Relaxed structures: Au6Mn5

Hydrostatic pressure was applied to Au6Mn5. The atoms and the lattice relaxed at each pressure.

Au6Mn5 (Immm), spin-polarized, relaxed in PBEsol (VASP):
{"group": "Immm", "cell": {"a": 4.336, "b": 6.397, "c": 12.705}, "sites": [["Au", "4h", 0, 0.2225, 0.5], ["Au", "8l", 0, 0.2796, 0.1488], ["Mn", "2a", 0, 0, 0], ["Mn", "4i", 0, 0, 0.3051], ["Mn", "4j", 0, 0.5, 0.3371]]}

Au6Mn5 (Immm), at 4 GPa, spin-polarized, relaxed in PBEsol (VASP):
{"group": "Immm", "cell": {"a": 4.29, "b": 6.355, "c": 12.56}, "sites": [["Au", "4h", 0, 0.2216, 0.5], ["Au", "8l", 0, 0.2802, 0.1484], ["Mn", "2a", 0, 0, 0], ["Mn", "4i", 0, 0, 0.3041], ["Mn", "4j", 0, 0.5, 0.3371]]}

Au6Mn5 (Immm), at 8 GPa, spin-polarized, relaxed in PBEsol (VASP):
{"group": "Immm", "cell": {"a": 4.251, "b": 6.317, "c": 12.436}, "sites": [["Au", "4h", 0, 0.221, 0.5], ["Au", "8l", 0, 0.2807, 0.1481], ["Mn", "2a", 0, 0, 0], ["Mn", "4i", 0, 0, 0.3033], ["Mn", "4j", 0, 0.5, 0.337]]}

Au6Mn5 (Immm), at 16 GPa, spin-polarized, relaxed in PBEsol (VASP):
{"group": "Immm", "cell": {"a": 4.184, "b": 6.251, "c": 12.233}, "sites": [["Au", "4h", 0, 0.22, 0.5], ["Au", "8l", 0, 0.2814, 0.1477], ["Mn", "2a", 0, 0, 0], ["Mn", "4i", 0, 0, 0.3021], ["Mn", "4j", 0, 0.5, 0.337]]}
